Relaxed structures: ZrTiSe3Te

In a sheet of ZrTiSe3Te, every Zr atom was replaced by Mo, Sn or Hf. Each began in the structure of ZrTiSe3Te, and the atoms and the in-plane lattice relaxed within its symmetry.

A sheet of ZrTiSe3Te, relaxed in PBEsol (VASP):
6
Lattice="3.6153 0 0 0 6.3492 0 0 0 16.4864" pbc="T T F"
Se 0 4.319 6.527
Se 1.808 0.994 6.634
Zr 1.808 3.207 8.074
Ti 0 6.31 8.118
Se 1.808 5.36 9.657
Te 0 2.033 10.004

A sheet of MoTiSe3Te, unstable to distortion according to a learned potential, relaxed in PBEsol (VASP):
6
Lattice="3.4038 0 0 0 5.8608 0 0 0 16.4634" pbc="T T F"
Se 1.702 0.97 6.51
Se 0 3.902 6.467
Mo 1.702 2.974 8.092
Ti 0 5.813 8.075
Se 1.702 4.927 9.719
Te 0 1.928 9.956

A sheet of SnTiSe3Te, relaxed in PBEsol (VASP):
6
Lattice="3.5858 0 0 0 6.7649 0 0 0 16.4896" pbc="T T F"
Se 0 4.627 6.522
Se 1.793 1.15 6.678
Ti 0 6.683 7.956
Sn 1.793 3.499 8.184
Se 1.793 5.785 9.608
Te 0 1.933 9.947

A sheet of HfTiSe3Te, relaxed in PBEsol (VASP):
6
Lattice="3.6165 0 0 0 6.3137 0 0 0 16.5027" pbc="T T F"
Se 0 4.266 6.527
Se 1.808 1.004 6.624
Hf 1.808 3.193 8.062
Ti 0 6.282 8.108
Se 1.808 5.315 9.638
Te 0 2.039 9.973

A sheet of MoTiSe3Te, held on the lattice of ZrTiSe3Te, relaxed in PBEsol (VASP):
6
Lattice="3.6161 0 0 0 6.3492 0 0 0 16.4864" pbc="T T F"
Se 0 4.188 6.566
Se 1.808 1.072 6.724
Mo 1.808 3.327 8.119
Ti 0 6.223 8.08
Se 1.808 5.321 9.681
Te 0 2.092 9.844
